Crystal record: SrHfSe3 (Cmcm)

SrHfSe3 was modelled from SrHfO3 (Cmcm) by replacing O by Se.

How was it computed?
We optimised the atoms and lattice with plane-wave r2SCAN in VASP, keeping the symmetry. We then ran the hybrid HSE06 (VASP) on the result. For comparison we relaxed it with PBEsol (VASP).

Computing times, on virtual CPUs of a shared Intel Xeon server
Method | k-points | One run
r2SCAN (VASP) | 4×4×3 | not given
r2SCAN (GPAW) | 4×4×3 | 33 min on 8 CPUs
PBEsol (VASP) | 4×4×3 | not given
rSCAN (VASP) | 4×4×3 | not given
M08-SO (VASP) | 2×2×1 | not given
HSE06 (VASP) | 2×2×1 | not given
One run is the wall time to compute the 20-atom cell from scratch, at fixed geometry with those k-points, plus any analysis of its bands, orbitals and charges, which differs between methods.

A machine-learned potential finds that this structure, once disturbed, distorts and gains at least 41 meV per atom.

Where are the atoms?
data_SrHfSe3
_symmetry_space_group_name_H-M 'Cmcm'
_symmetry_Int_Tables_number 63
_cell_length_a 10.153
_cell_length_b 10.199
_cell_length_c 10.369
_cell_angle_alpha 90
_cell_angle_beta 90
_cell_angle_gamma 90
loop_
_atom_site_label
_atom_site_fract_x
_atom_site_fract_y
_atom_site_fract_z
Se1 0.1826 0 0
Se2 0 0.6863 0.0431
Se3 0.2098 0.2543 0.25
Sr1 0 0.0567 0.75
Sr2 0 0.4683 0.25
Hf1 0.25 0.25 0

What does the calculation predict?
Property | r2SCAN | HSE06 | PBEsol
Band gap (eV) | 0.86 | 1.13 | 0.37
Formation energy (eV/atom) | −1.810 | n/a | −1.557
Volume per atom (Å³) | 26.84 | n/a | 26.12
Harmonic-mean electron mass (m_e) | 0.272 | n/a | 0.216
Harmonic-mean hole mass (m_e) | 0.54 | n/a | 0.38

In r2SCAN the gap is nearly direct; the valence edge is mainly Se p; the conduction edge is mainly Hf d. M08-SO typically makes a semiconductor's gap 1.7 eV too wide. The hybrid M08-SO in the program VASP disagrees on the band gap, giving 3.24 eV.

What is known of its stability?
At 0 K, the machine-learned potential MACE-MPA-0 finds it unstable, with imaginary vibration at the zone centre (down to 58i cm⁻¹).